Relaxed structures: InAlP2

In InAlP2, one Al atom in 8 was replaced by Ga, Cd or Sn. All runs used one cell of 32 atoms, in which the atoms and the lattice relaxed.

Ga substituting for Al in InAlP2 (P-4m2), 1 in 8, relaxed in PBEsol (VASP):
{"group": "I-42m", "cell": {"a": 11.329, "c": 11.342}, "sites": [["Al", "2b", 0, 0, 0.5], ["Al", "4c", 0, 0.5, 0], ["Al", "8i", 0.2497, 0.2497, 0.9998], ["Ga", "2a", 0, 0, 0], ["In", "16j", 0, 0.2499, 0.7499], ["P", "8i", 0.1247, 0.1247, 0.1143], ["P", "8i", 0.1252, 0.1252, 0.6139], ["P", "16j", 0.125, 0.375, 0.8858]]}

Cd substituting for Al in InAlP2 (P-4m2), 1 in 8, relaxed in PBEsol (VASP):
{"group": "I-42m", "cell": {"a": 11.379, "c": 11.375}, "sites": [["Al", "2b", 0, 0, 0.5], ["Al", "4c", 0, 0.5, 0], ["Al", "8i", 0.2475, 0.2475, 0.5018], ["Cd", "2a", 0, 0, 0], ["In", "16j", 0.0012, 0.2515, 0.2505], ["P", "8i", 0.1231, 0.1231, 0.6159], ["P", "8i", 0.1323, 0.1323, 0.1197], ["P", "16j", 0.1241, 0.3745, 0.8871]]}

Sn substituting for Al in InAlP2 (P-4m2), 1 in 8, relaxed in PBEsol (VASP):
{"group": "I-42m", "cell": {"a": 11.415, "c": 11.4}, "sites": [["Al", "2b", 0, 0, 0.5], ["Al", "4c", 0, 0.5, 0], ["Al", "8i", 0.2465, 0.2465, 0.5], ["In", "16j", 0.0009, 0.2533, 0.7472], ["P", "8i", 0.1233, 0.1233, 0.6149], ["P", "8i", 0.1349, 0.1349, 0.1234], ["P", "16j", 0.1238, 0.3745, 0.8874], ["Sn", "2a", 0, 0, 0]]}
